Relaxed structures: YCoAl5

The amount of Fe in YCoAl5 was varied, by putting it in place of one Co atom in cells of 42 and 28 atoms. In each cell the atoms and the lattice relaxed.

YCoAl5 (P4/mmm), relaxed in PBEsol:
{"group": "P4/mmm", "cell": {"a": 4.159, "c": 6.821}, "sites": [["Al", "1c", 0.5, 0.5, 0], ["Al", "4i", 0, 0.5, 0.3118], ["Co", "1b", 0, 0, 0.5], ["Y", "1a", 0, 0, 0]]}

YCoAl5 (P4/mmm), relaxed in HSE06:
{"group": "P4/mmm", "cell": {"a": 4.167, "c": 6.844}, "sites": [["Al", "1c", 0.5, 0.5, 0], ["Al", "4i", 0, 0.5, 0.3135], ["Co", "1b", 0, 0, 0.5], ["Y", "1a", 0, 0, 0]]}

Fe substituting for Co in YCoAl5 (P4/mmm), 16.7% Fe, relaxed in r2SCAN:
{"group": "C2/m", "cell": {"a": 11.817, "b": 13.677, "c": 9.362, "beta": 108.46}, "sites": [["Al", "4e", 0.25, 0.25, 0], ["Al", "4h", 0, 0.0937, 0.5], ["Al", "4h", 0, 0.4062, 0.5], ["Al", "8j", 0.083, 0.0933, 0.8338], ["Al", "8j", 0.0834, 0.2507, 0.3337], ["Al", "8j", 0.0835, 0.4064, 0.833], ["Al", "8j", 0.1662, 0.0933, 0.166], ["Al", "8j", 0.1669, 0.4064, 0.1673], ["Al", "8j", 0.2498, 0.4063, 0.5006], ["Co", "2b", 0, 0.5, 0], ["Co", "4i", 0.1659, 0.5, 0.6661], ["Co", "4i", 0.167, 0, 0.6652], ["Fe", "2a", 0, 0, 0], ["Y", "4g", 0, 0.2501, 0], ["Y", "8j", 0.1668, 0.2499, 0.6672]]}

Fe substituting for Co in YCoAl5 (P4/mmm), 16.7% Fe, relaxed in PBEsol:
{"group": "C2/m", "cell": {"a": 11.756, "b": 13.648, "c": 9.315, "beta": 108.43}, "sites": [["Al", "4e", 0.25, 0.25, 0], ["Al", "4h", 0, 0.0942, 0.5], ["Al", "4h", 0, 0.4057, 0.5], ["Al", "8j", 0.083, 0.0938, 0.8338], ["Al", "8j", 0.0834, 0.2506, 0.3336], ["Al", "8j", 0.0835, 0.4059, 0.8331], ["Al", "8j", 0.1662, 0.0938, 0.166], ["Al", "8j", 0.1669, 0.4059, 0.1672], ["Al", "8j", 0.2498, 0.4057, 0.5005], ["Co", "2b", 0, 0.5, 0], ["Co", "4i", 0.1659, 0.5, 0.6661], ["Co", "4i", 0.1669, 0, 0.6653], ["Fe", "2a", 0, 0, 0], ["Y", "4g", 0, 0.2501, 0], ["Y", "8j", 0.1668, 0.2499, 0.6672]]}

Fe substituting for Co in YCoAl5 (P4/mmm), 16.7% Fe, relaxed in HSE06:
{"group": "C2/m", "cell": {"a": 11.774, "b": 13.696, "c": 9.331, "beta": 108.46}, "sites": [["Al", "4e", 0.25, 0.25, 0], ["Al", "4h", 0, 0.0932, 0.5], ["Al", "4h", 0, 0.4065, 0.5], ["Al", "8j", 0.0828, 0.0928, 0.8341], ["Al", "8j", 0.0835, 0.2508, 0.3338], ["Al", "8j", 0.0836, 0.4068, 0.833], ["Al", "8j", 0.1659, 0.0928, 0.1656], ["Al", "8j", 0.167, 0.4069, 0.1674], ["Al", "8j", 0.2499, 0.4066, 0.5007], ["Co", "2b", 0, 0.5, 0], ["Co", "4i", 0.1659, 0.5, 0.6662], ["Co", "4i", 0.167, 0, 0.6651], ["Fe", "2a", 0, 0, 0], ["Y", "4g", 0, 0.2503, 0], ["Y", "8j", 0.1668, 0.2499, 0.6675]]}

Fe substituting for Co in YCoAl5 (P4/mmm), 25% Fe, relaxed in r2SCAN:
{"group": "I4/mmm", "cell": {"a": 8.363, "c": 13.69}, "sites": [["Al", "8f", 0.25, 0.25, 0.25], ["Al", "16n", 0, 0.2486, 0.0933], ["Al", "16n", 0, 0.2507, 0.4065], ["Co", "2b", 0, 0, 0.5], ["Co", "4c", 0, 0.5, 0], ["Fe", "2a", 0, 0, 0], ["Y", "4d", 0, 0.5, 0.25], ["Y", "4e", 0, 0, 0.2505]]}

Fe substituting for Co in YCoAl5 (P4/mmm), 25% Fe, relaxed in PBEsol:
{"group": "I4/mmm", "cell": {"a": 8.323, "c": 13.659}, "sites": [["Al", "8f", 0.25, 0.25, 0.25], ["Al", "16n", 0, 0.2487, 0.0938], ["Al", "16n", 0, 0.2506, 0.406], ["Co", "2b", 0, 0, 0.5], ["Co", "4c", 0, 0.5, 0], ["Fe", "2a", 0, 0, 0], ["Y", "4d", 0, 0.5, 0.25], ["Y", "4e", 0, 0, 0.2504]]}

Fe substituting for Co in YCoAl5 (P4/mmm), 25% Fe, relaxed in HSE06:
{"group": "I4/mmm", "cell": {"a": 8.333, "c": 13.712}, "sites": [["Al", "8f", 0.25, 0.25, 0.25], ["Al", "16n", 0, 0.248, 0.0928], ["Al", "16n", 0, 0.2507, 0.407], ["Co", "2b", 0, 0, 0.5], ["Co", "4c", 0, 0.5, 0], ["Fe", "2a", 0, 0, 0], ["Y", "4d", 0, 0.5, 0.25], ["Y", "4e", 0, 0, 0.2507]]}
